Monoclinic Pd4GeSi3 from first principles

This crystal was modelled from Pt4GeSi3 (P21/m; itself made from PtSi by substitution) by replacing Pt by Pd.

We optimised the atoms and lattice with plane-wave PBEsol in VASP, keeping the symmetry. For comparison we relaxed it with the machine-learned potential SevenNet-0.

Computing times, on virtual CPUs of a shared server
Method | k-points | One run
PBEsol (VASP) | 4×9×4 | 3 min on 4 CPUs
TPSS (VASP) | 4×9×4 | 3 min on 8 CPUs
SevenNet-0 | n/a | under 1 s on 1 CPU
One run is the wall time to compute the 16-atom cell from scratch, at fixed geometry with those k-points, plus any analysis of its bands, orbitals and charges, which differs between methods.

The density of states is a broadened average over interpolated bands, and can be 20% or more from the value at the Fermi level itself.

Method | Formation energy (eV/atom) | Volume per atom (Å³) | Bulk modulus (GPa) | Density of states within 0.4 eV of E_F (states/eV per atom)
PBEsol | −0.595 | 14.87 | n/a | 0.27
SevenNet-0 | −0.531 | 15.28 | 129 | n/a

It has no band gap in PBEsol.

At 0 K, SevenNet-0 finds no imaginary vibration in a supercell of 64 atoms.

The crystal is monoclinic, P21/m (No. 11), with a = 8.307 Å, b = 3.454 Å, c = 8.324 Å, β = 95.1°. Its sites are Si 2e (0.052, 1/4, 0.125), 2e (0.554, 1/4, 0.626), 2e (0.625, 1/4, 0.051); Ge 2e (0.130, 1/4, 0.551); Pd 2e (0.650, 1/4, 0.345), 2e (0.158, 1/4, 0.852), 2e (0.156, 3/4, 0.331), 2e (0.348, 1/4, 0.154).